Relaxed structures: MgNiSi

Films of MgNiSi with (100) faces were cut to different thicknesses. Each has the bulk's composition, and bare surfaces. Indices refer to the conventional cell of the ordered crystal (P4/nmm). The in-plane lattice was held at the bulk's, and all atoms relaxed.

MgNiSi (P4/nmm), relaxed in WC (SIESTA):
{"group": "P4/nmm", "origin": 2, "cell": {"a": 3.875, "c": 6.001}, "sites": [["Mg", "2c", 0.25, 0.25, 0.6709], ["Ni", "2a", 0.25, 0.75, 0], ["Si", "2c", 0.25, 0.25, 0.2122]]}

The (100) surface of MgNiSi (P4/nmm), 3.8 Å film, relaxed in r2SCAN (our DFT code):
6
Lattice="3.8679 0 0 0 5.9754 0 0 0 14.9229" pbc="T T F"
Si 1.934 4.818 6.348
Mg 1.934 1.988 6.62
Ni 0 5.884 6.662
Ni 1.934 0.091 8.261
Mg 0 3.987 8.303
Si 0 1.158 8.574

The (100) surface of MgNiSi (P4/nmm), 3.8 Å film, relaxed in PBEsol (our DFT code):
6
Lattice="3.8464 0 0 0 5.9972 0 0 0 14.9229" pbc="T T F"
Si 1.923 4.824 6.349
Mg 1.923 1.996 6.603
Ni 0 5.912 6.664
Ni 1.923 0.086 8.259
Mg 0 4.001 8.32
Si 0 1.174 8.574

The (100) surface of MgNiSi (P4/nmm), 3.8 Å film, relaxed in r2SCAN+rVV10 (our DFT code):
6
Lattice="3.8511 0 0 0 5.9813 0 0 0 14.9229" pbc="T T F"
Si 1.926 4.813 6.352
Mg 1.926 1.987 6.609
Ni 0 5.892 6.664
Ni 1.926 0.09 8.259
Mg 0 3.995 8.314
Si 0 1.169 8.571

The (100) surface of MgNiSi (P4/nmm), 3.8 Å film, relaxed in WC (SIESTA):
6
Lattice="3.8747 0 0 0 6.0006 0 0 0 14.9229" pbc="T T F"
Si 1.937 4.809 6.334
Mg 1.937 1.992 6.581
Ni 0 5.909 6.678
Ni 1.937 0.092 8.245
Mg 0 4.008 8.342
Si 0 1.192 8.589

The (100) surface of MgNiSi (P4/nmm), 5.8 Å film, relaxed in r2SCAN (our DFT code):
9
Lattice="3.8679 0 0 0 5.9754 0 0 0 16.8458" pbc="T T F"
Si 1.934 4.87 6.325
Mg 1.934 1.872 6.432
Ni 0 5.892 6.683
Si 0 1.311 8.423
Mg 0 4.009 8.423
Ni 1.934 5.964 8.423
Ni 0 5.892 10.162
Mg 1.934 1.872 10.414
Si 1.934 4.87 10.521

The (100) surface of MgNiSi (P4/nmm), 5.8 Å film, relaxed in PBEsol (our DFT code):
9
Lattice="3.8464 0 0 0 5.9972 0 0 0 16.8458" pbc="T T F"
Si 1.923 4.863 6.338
Mg 1.923 1.905 6.437
Ni 0 5.92 6.68
Si 0 1.311 8.423
Mg 0 4.014 8.423
Ni 1.923 5.984 8.423
Ni 0 5.92 10.166
Mg 1.923 1.905 10.408
Si 1.923 4.863 10.507

The (100) surface of MgNiSi (P4/nmm), 5.8 Å film, relaxed in r2SCAN+rVV10 (our DFT code):
9
Lattice="3.8511 0 0 0 5.9813 0 0 0 16.8458" pbc="T T F"
Si 1.926 4.869 6.328
Mg 1.926 1.874 6.426
Ni 0 5.9 6.689
Si 0 1.318 8.423
Mg 0 4.012 8.423
Ni 1.926 5.971 8.423
Ni 0 5.9 10.156
Mg 1.926 1.874 10.42
Si 1.926 4.869 10.518

The (100) surface of MgNiSi (P4/nmm), 5.8 Å film, relaxed in WC (SIESTA):
9
Lattice="3.8747 0 0 0 6.0006 0 0 0 16.8458" pbc="T T F"
Si 1.937 4.847 6.322
Mg 1.937 1.922 6.426
Ni 0 5.92 6.679
Si 0 1.32 8.423
Mg 0 4.021 8.423
Ni 1.937 5.986 8.423
Ni 0 5.92 10.167
Mg 1.937 1.922 10.42
Si 1.937 4.847 10.524

The (100) surface of MgNiSi (P4/nmm), 7.7 Å film, relaxed in r2SCAN (our DFT code):
12
Lattice="3.8679 0 0 0 5.9754 0 0 0 18.7686" pbc="T T F"
Mg 1.934 1.882 6.434
Si 1.934 4.853 6.356
Ni 0 5.898 6.698
Si 0 1.317 8.421
Mg 0 4.012 8.385
Ni 1.934 5.969 8.465
Ni 0 0.006 10.304
Si 1.934 4.658 10.347
Mg 1.934 1.963 10.384
Ni 1.934 0.078 12.071
Mg 0 4.093 12.334
Si 0 1.122 12.413

The (100) surface of MgNiSi (P4/nmm), 7.7 Å film, relaxed in PBEsol (our DFT code):
12
Lattice="3.8464 0 0 0 5.9972 0 0 0 18.7686" pbc="T T F"
Mg 1.923 1.909 6.446
Si 1.923 4.854 6.37
Ni 0 5.921 6.703
Si 0 1.316 8.432
Mg 0 4.013 8.387
Ni 1.923 5.992 8.463
Ni 0 0.005 10.305
Si 1.923 4.681 10.336
Mg 1.923 1.985 10.381
Ni 1.923 0.076 12.066
Mg 0 4.089 12.323
Si 0 1.143 12.398

The (100) surface of MgNiSi (P4/nmm), 7.7 Å film, relaxed in r2SCAN+rVV10 (our DFT code):
12
Lattice="3.8511 0 0 0 5.9813 0 0 0 18.7686" pbc="T T F"
Mg 1.926 1.881 6.429
Si 1.926 4.855 6.36
Ni 0 5.906 6.706
Si 0 1.323 8.424
Mg 0 4.014 8.385
Ni 1.926 5.975 8.469
Ni 0 0.006 10.3
Si 1.926 4.659 10.344
Mg 1.926 1.968 10.384
Ni 1.926 0.076 12.062
Mg 0 4.1 12.34
Si 0 1.126 12.409

The (100) surface of MgNiSi (P4/nmm), 7.7 Å film, relaxed in WC (SIESTA):
12
Lattice="3.8747 0 0 0 6.0006 0 0 0 18.7686" pbc="T T F"
Si 1.937 4.843 6.329
Mg 1.937 1.922 6.424
Ni 0 5.92 6.687
Si 0 1.311 8.429
Mg 0 4.018 8.38
Ni 1.937 5.993 8.447
Ni 0 0.008 10.321
Si 1.937 4.69 10.339
Mg 1.937 1.983 10.388
Ni 1.937 0.08 12.082
Mg 0 4.079 12.345
Si 0 1.158 12.439

The (100) surface of MgNiSi (P4/nmm), 9.6 Å film, relaxed in r2SCAN (our DFT code):
15
Lattice="3.8679 0 0 0 5.9754 0 0 0 20.6915" pbc="T T F"
Si 1.934 4.832 6.36
Mg 1.934 1.886 6.455
Ni 0 5.889 6.687
Si 0 1.309 8.413
Mg 0 4.017 8.404
Ni 1.934 0.002 8.457
Ni 0 0.011 10.346
Mg 1.934 1.962 10.346
Si 1.934 4.685 10.346
Ni 1.934 0.002 12.234
Si 0 1.309 12.278
Mg 0 4.017 12.288
Ni 0 5.889 14.005
Mg 1.934 1.886 14.237
Si 1.934 4.832 14.332

The (100) surface of MgNiSi (P4/nmm), 9.6 Å film, relaxed in PBEsol (our DFT code):
15
Lattice="3.8464 0 0 0 5.9972 0 0 0 20.6915" pbc="T T F"
Si 1.923 4.837 6.379
Mg 1.923 1.91 6.464
Ni 0 5.917 6.697
Si 0 1.311 8.427
Mg 0 4.018 8.407
Ni 1.923 0.002 8.467
Ni 0 0.009 10.346
Mg 1.923 1.985 10.346
Si 1.923 4.701 10.346
Ni 1.923 0.002 12.225
Si 0 1.311 12.265
Mg 0 4.018 12.285
Ni 0 5.917 13.994
Mg 1.923 1.91 14.227
Si 1.923 4.837 14.312

The (100) surface of MgNiSi (P4/nmm), 9.6 Å film, relaxed in r2SCAN+rVV10 (our DFT code):
15
Lattice="3.8511 0 0 0 5.9813 0 0 0 20.6915" pbc="T T F"
Si 1.926 4.832 6.37
Mg 1.926 1.884 6.451
Ni 0 5.897 6.702
Si 0 1.318 8.42
Mg 0 4.019 8.407
Ni 1.926 0.003 8.469
Ni 0 0.013 10.346
Mg 1.926 1.969 10.346
Si 1.926 4.681 10.346
Ni 1.926 0.003 12.222
Si 0 1.318 12.272
Mg 0 4.019 12.284
Ni 0 5.897 13.99
Mg 1.926 1.884 14.24
Si 1.926 4.832 14.321

The (100) surface of MgNiSi (P4/nmm), 9.6 Å film, relaxed in WC (SIESTA):
15
Lattice="3.8747 0 0 0 6.0006 0 0 0 20.6915" pbc="T T F"
Si 1.937 4.835 6.326
Mg 1.937 1.921 6.429
Ni 0 5.92 6.674
Si 0 1.308 8.419
Mg 0 4.022 8.383
Ni 1.937 5.998 8.44
Ni 0 0.006 10.346
Mg 1.937 1.983 10.346
Si 1.937 4.71 10.346
Si 0 1.308 12.272
Mg 0 4.022 12.308
Ni 1.937 5.998 12.251
Ni 0 5.92 14.018
Mg 1.937 1.921 14.263
Si 1.937 4.835 14.365
